Relaxed structures: Mn3NiCu2Al6

In Mn3NiCu2Al6 at 4.5 GPa, every Ni atom was replaced by Co or Pt. Each began in the structure of Mn3NiCu2Al6, and the atoms and the lattice relaxed at 4.5 GPa within its symmetry.

Mn3NiCu2Al6 (P2/m), at 4.5 GPa, spin-polarized, relaxed in LAK (VASP) (doubtful):
{"group": "P2/m", "cell": {"a": 7.194, "b": 2.818, "c": 8.474, "beta": 113.11}, "sites": [["Al", "2m", 0.2324, 0, 0.9142], ["Al", "2m", 0.2349, 0, 0.241], ["Al", "2m", 0.2422, 0, 0.5813], ["Cu", "2n", 0.001, 0.5, 0.3352], ["Mn", "1h", 0.5, 0.5, 0.5], ["Mn", "2n", 0.4994, 0.5, 0.1643], ["Ni", "1b", 0, 0.5, 0]]}

Mn3CoCu2Al6 (P2/m), at 4.5 GPa, spin-polarized, relaxed in PBE (VASP):
{"group": "P2/m", "cell": {"a": 6.975, "b": 2.797, "c": 8.385, "beta": 113.66}, "sites": [["Al", "2m", 0.2358, 0, 0.9149], ["Al", "2m", 0.2426, 0, 0.2422], ["Al", "2m", 0.2576, 0, 0.5884], ["Co", "1b", 0, 0.5, 0], ["Cu", "2n", 0.0055, 0.5, 0.3396], ["Mn", "1h", 0.5, 0.5, 0.5], ["Mn", "2n", 0.4966, 0.5, 0.16]]}

Mn3PtCu2Al6 (P2/m), at 4.5 GPa, spin-polarized, relaxed in PBE (VASP):
{"group": "P2/m", "cell": {"a": 7.309, "b": 2.786, "c": 8.327, "beta": 112.32}, "sites": [["Al", "2m", 0.254, 0, 0.5839], ["Al", "2m", 0.2579, 0, 0.2546], ["Al", "2m", 0.2586, 0, 0.9182], ["Cu", "2n", 0.0014, 0.5, 0.6627], ["Mn", "1h", 0.5, 0.5, 0.5], ["Mn", "2n", 0.497, 0.5, 0.8311], ["Pt", "1b", 0, 0.5, 0]]}
